Y2MnIr2Al9 (Cmcm)

The starting structure is that of Y2Ir3Al9 (Cmcm), with the Ir on one of its sites replaced by Mn.

VASP relaxed the atoms and the lattice in PBE, with PBE PAW potentials (Al, Mn_pv, Y_sv, Ir), a 520 eV cutoff, Gaussian smearing of 0.1 eV and 4×4×3 k-points along the computed cell's own vectors. The spins are collinear and spin–orbit coupling is left out, so no moment has an orbital part. An atom's moment is the part within a sphere round it, so the atoms' moments needn't add up to the cell's. In a test, such moments on V to Ni lay typically 0.2 to 0.4 μB from measured ordered moments. In a test, a search of spin orders like the one below ended with antiparallel spins for three in four known antiferromagnets, and with parallel ones for seven in eight ferromagnets.

Computing times, on virtual CPUs of a shared Intel Xeon server
Method | k-points | Work | Runs | Total CPU time
PBE (VASP) | 4×4×3 | 1 cell of 28 atoms, relaxed | 4 | 2.6 h
A total includes any relaxation, mostly from another method's geometry, and further runs for band edges, spin states, other properties or references, whose cells and meshes can differ.

The PBE formation energy is against the pure elements, each relaxed by the same method, and has no fitted corrections. In a test on known compounds, such values lay typically 0.05 eV per atom from measured enthalpies, and over 0.18 in one case of ten. It doesn't show whether the crystal is stable against other compounds.

The crystal is orthorhombic, Cmcm (No. 63), with a = 12.955 Å, b = 7.672 Å, c = 9.489 Å. These and the sites are of the conventional cell, and the computed one has 28 atoms.

Element | Site | Position | Spin moment in PBE (μB)
Al | 4c | 0, 0.1288, 1/4 | −0.02
Al | 16h | 0.1662, 0.1699, 0.0742 | −0.01
Al | 8f | 0, 0.6671, 0.0481 | 0.00
Al | 8g | 0.1058, 0.4452, 1/4 | 0.01
Mn | 4a | 0, 0, 0 | 2.32
Y | 8g | 0.3402, 0.3359, 1/4 | −0.03
Ir | 8e | 0.3273, 0, 0 | 0.02

Net spin moment of the 28-atom cell: PBE gives 4.84 μB
Formation energy: PBE gives −0.689 eV/atom
Volume: PBE gives 16.84 Å³ per atom

In PBE the state given has parallel spins, and no gap or one of under 0.1 eV. Its spins started with sizes of 4 μB on Mn. The crystal was first relaxed from a start with parallel spins, and one other pattern of signs was then tried at that geometry. The first state is the one given. The other had antiparallel spins that cancel, and lay 69 meV per atom of Mn above it. An order that wasn't tried may lie lower. The relaxation kept the symmetry of the atoms and their starting spins. Any distortions of under 0.02 Å were then averaged out.